SrMgZn2HF7 (Amm2)

SrMgZn2HF7 was derived from SrMgZn2F8 (Cmmm) by replacing 12.5% of the F by H in an ordered pattern.

HSE06: hybrid DFT (our DFT code), gave the structure
r2SCAN: meta-GGA DFT (our DFT code), relaxed for itself
PET-MAD-S 1.6+D3(BJ): machine-learned potential, relaxed for itself

Computing times, on virtual CPUs of a shared AMD EPYC server
Method | k-points | One run
HSE06 (our DFT code) | 5×5×4 | 70 s on 2 CPUs
r2SCAN (our DFT code) | 5×5×4 | 61 s on 1 CPU
mBEEF (VASP) | 5×5×4 | not given
GLLB-SC (GPAW) | 5×5×4 | not given
DD-RSH-CAM (VASP) | 3×3×2 | not given
HSE06+BSE (VASP) | 5×5×4 | not given
PET-MAD-S 1.6+D3(BJ) | n/a | under 1 s on 1 CPU
One run is the wall time to compute the 12-atom cell from scratch, at fixed geometry with those k-points, plus any analysis of its bands, orbitals and charges, which differs between methods. One run of DD-RSH-CAM (VASP) leaves out the run for its permittivity. The time of a method with +BSE in its name includes its semilocal bands and screening, but not the run whose gap it borrows.

A machine-learned potential finds that this structure, once disturbed, distorts and gains at least 22 meV per atom.

The crystal is orthorhombic (Amm2). Its primitive cell in POSCAR format:
SrMgZn2HF7
1.0
-4.877 -0.0585 0
0.1716 -4.8743 0
0 0 6.555
H F Mg Zn Sr
1 7 1 2 1
Direct
0.6387 0.3613 0
0.3161 0.6839 0
0.7092 0.2908 0.5
0.3082 0.6918 0.5
0.21 0.2004 0.2858
0.7996 0.79 0.7142
0.7996 0.79 0.2858
0.21 0.2004 0.7142
0.0124 0.9876 0.5
0.508 0.492 0.2578
0.508 0.492 0.7422
0.9802 0.0198 0

At 0 K, HSE06 finds it unstable, with imaginary vibration at the zone centre (down to 119i cm⁻¹).

Property | Method and value
Band gap (eV) | HSE06 gives 5.38, r2SCAN gives 4.33
Formation energy (eV/atom) | HSE06 gives −2.742, r2SCAN gives −2.844, PET-MAD-S 1.6+D3(BJ) gives −2.883
Volume per atom (Å³) | HSE06 gives 12.99, r2SCAN gives 12.75, PET-MAD-S 1.6+D3(BJ) gives 12.59
Harmonic-mean electron mass (m_e) | r2SCAN gives 0.742
Harmonic-mean hole mass (m_e) | r2SCAN gives 1.74

In HSE06 the gap is indirect. The hybrid DD-RSH-CAM in the program VASP disagrees on the band gap, giving 8.32 eV. Excitons were added by the Bethe-Salpeter equation (HSE06+BSE, in VASP), on r2SCAN bands moved rigidly to the gap of HSE06. In tests, such excitons' binding energies lay 10 to 90% above those of published calculations. The ions are held still. In a polar crystal their screening weakens the real binding, at times severalfold if it is well under 1 eV. The equation's k-mesh and limited bands can put its refractive index 5% off, or 10% near the absorption edge. HSE06's gap is often 1 to 3 eV too narrow in a wide-gap crystal, and about 1 eV in a thin film, which puts the excitons too low by as much, and an index up to 15% too high. In HSE06+BSE, the lowest direct exciton's binding energy is 1.85 eV, the lowest bright exciton's energy is 4.01 eV and the mean refractive index at 589 nm is 1.61. The binding energy counts from the smallest direct gap, and that exciton is bright.